Crystal record: Mg4Au3Cu (I4/mmm)

This crystal was modelled from Mg4Pt3Cu (I4/mmm) by replacing Pt by Au.

The geometry is from r2SCAN (our DFT code, 500 eV cutoff) under symmetry constraints. Values from the hybrid HSE06 (our DFT code) and PBEsol (our DFT code) follow a separate relaxation.

Computing times, on virtual CPUs of a shared AMD EPYC server
Method | k-points | One run
r2SCAN (our DFT code) | 9×9×9 | 60 s on 1 CPU
r2SCAN (VASP) | 9×9×9 | not given
PBEsol (our DFT code) | 9×9×9 | 40 s on 1 CPU
TM (VASP) | 9×9×9 | not given
r2SCAN+rVV10 (our DFT code) | 9×9×9 | 1.7 min on 2 CPUs
HSE06 (our DFT code) | 7×7×7 | 86 s on 8 CPUs
HISS+SOC (our DFT code) | 7×7×7 | 6.6 min on 16 CPUs
One run is the wall time to compute the 8-atom cell from scratch, at fixed geometry with those k-points, plus any analysis of its bands, orbitals and charges, which differs between methods.

HSE06 tends to make a metal's bands too wide and its moments too large, so a GGA is often nearer to measurement. The density of states is a broadened average over interpolated bands, and can be 20% or more from the value at the Fermi level itself.

Property | r2SCAN | HSE06 | PBEsol
Formation energy (eV/atom) | −0.481 | −0.484 | −0.470
Volume per atom (Å³) | 16.97 | 17.25 | 16.78
Bulk modulus (GPa) | 87 | 81 | 88
Density of states at E_F (states/eV per atom) | 0.28 | 0.24 | 0.29
Shear modulus (GPa) | 34 | n/a | 32
Debye temperature from elasticity (K) | 248 | n/a | 242

It has no band gap in r2SCAN. It has none in HSE06 or HISS+SOC either. The force field EAM has no result, as it relaxes the parent to another structure.

At 0 K, PBEsol finds no imaginary vibration at the zone centre.

The crystal is tetragonal (I4/mmm). Its primitive cell in JSON:
{"lattice_angstrom": [[0.0, -4.5795, 0.0], [-4.5795, 0.0, 0.0], [2.2898, -2.2898, -6.4741]], "species": ["Mg", "Mg", "Mg", "Mg", "Cu", "Au", "Au", "Au"], "fractional": [[0.6227, 0.8773, 0.7545], [0.3773, 0.1227, 0.2455], [0.1227, 0.3773, 0.7545], [0.8773, 0.6227, 0.2455], [0.5, 0.5, 0.0], [0.0, 0.0, 0.0], [0.2581, 0.7419, 0.4838], [0.7419, 0.2581, 0.5162]]}